Relaxed structures: Sc5Pt4Li

Biaxial strain was applied to Sc5Pt4Li in the (001) plane. Positive strain is tensile. Indices refer to the conventional cell of the ordered crystal (P4/mmm). The atoms and the rest of the lattice relaxed, so that the only stress is the imposed one.

Sc5Pt4Li (P4/mmm), -0.8% biaxial strain in the (001) plane, relaxed in r2SCAN (VASP):
{"group": "P4/mmm", "cell": {"a": 3.346, "c": 16.193}, "sites": [["Li", "1d", 0.5, 0.5, 0.5], ["Pt", "2h", 0.5, 0.5, 0.0973], ["Pt", "2h", 0.5, 0.5, 0.2947], ["Sc", "1a", 0, 0, 0], ["Sc", "2g", 0, 0, 0.1944], ["Sc", "2g", 0, 0, 0.3872]]}

Sc5Pt4Li (P4/mmm), -0.8% biaxial strain in the (001) plane, relaxed in PBEsol (VASP):
{"group": "P4/mmm", "cell": {"a": 3.318, "c": 15.997}, "sites": [["Li", "1d", 0.5, 0.5, 0.5], ["Pt", "2h", 0.5, 0.5, 0.0975], ["Pt", "2h", 0.5, 0.5, 0.2949], ["Sc", "1a", 0, 0, 0], ["Sc", "2g", 0, 0, 0.195], ["Sc", "2g", 0, 0, 0.3885]]}

Sc5Pt4Li (P4/mmm), -1.6% biaxial strain in the (001) plane, relaxed in r2SCAN (VASP):
{"group": "P4/mmm", "cell": {"a": 3.319, "c": 16.443}, "sites": [["Li", "1d", 0.5, 0.5, 0.5], ["Pt", "2h", 0.5, 0.5, 0.098], ["Pt", "2h", 0.5, 0.5, 0.2959], ["Sc", "1a", 0, 0, 0], ["Sc", "2g", 0, 0, 0.1947], ["Sc", "2g", 0, 0, 0.3872]]}

Sc5Pt4Li (P4/mmm), -1.6% biaxial strain in the (001) plane, relaxed in PBEsol (VASP):
{"group": "P4/mmm", "cell": {"a": 3.292, "c": 16.199}, "sites": [["Li", "1d", 0.5, 0.5, 0.5], ["Pt", "2h", 0.5, 0.5, 0.098], ["Pt", "2h", 0.5, 0.5, 0.2957], ["Sc", "1a", 0, 0, 0], ["Sc", "2g", 0, 0, 0.1951], ["Sc", "2g", 0, 0, 0.3885]]}

Sc5Pt4Li (P4/mmm), -2.4% biaxial strain in the (001) plane, relaxed in r2SCAN (VASP):
{"group": "P4/mmm", "cell": {"a": 3.292, "c": 16.76}, "sites": [["Li", "1d", 0.5, 0.5, 0.5], ["Pt", "2h", 0.5, 0.5, 0.0986], ["Pt", "2h", 0.5, 0.5, 0.2965], ["Sc", "1a", 0, 0, 0], ["Sc", "2g", 0, 0, 0.1948], ["Sc", "2g", 0, 0, 0.3865]]}

Sc5Pt4Li (P4/mmm), -2.4% biaxial strain in the (001) plane, relaxed in PBEsol (VASP):
{"group": "P4/mmm", "cell": {"a": 3.265, "c": 16.538}, "sites": [["Li", "1d", 0.5, 0.5, 0.5], ["Pt", "2h", 0.5, 0.5, 0.0987], ["Pt", "2h", 0.5, 0.5, 0.2967], ["Sc", "1a", 0, 0, 0], ["Sc", "2g", 0, 0, 0.1953], ["Sc", "2g", 0, 0, 0.388]]}

Sc5Pt4Li (P4/mmm), -2.4% biaxial strain in the (001) plane, other dimensions held, relaxed in r2SCAN (VASP):
{"group": "P4/mmm", "cell": {"a": 3.292, "c": 16.089}, "sites": [["Li", "1d", 0.5, 0.5, 0.5], ["Pt", "2h", 0.5, 0.5, 0.0985], ["Pt", "2h", 0.5, 0.5, 0.2973], ["Sc", "1a", 0, 0, 0], ["Sc", "2g", 0, 0, 0.1966], ["Sc", "2g", 0, 0, 0.3917]]}

Sc5Pt4Li (P4/mmm), -2.4% biaxial strain in the (001) plane, other dimensions held, relaxed in PBEsol (VASP):
{"group": "P4/mmm", "cell": {"a": 3.265, "c": 15.891}, "sites": [["Li", "1d", 0.5, 0.5, 0.5], ["Pt", "2h", 0.5, 0.5, 0.0986], ["Pt", "2h", 0.5, 0.5, 0.2975], ["Sc", "1a", 0, 0, 0], ["Sc", "2g", 0, 0, 0.197], ["Sc", "2g", 0, 0, 0.3929]]}
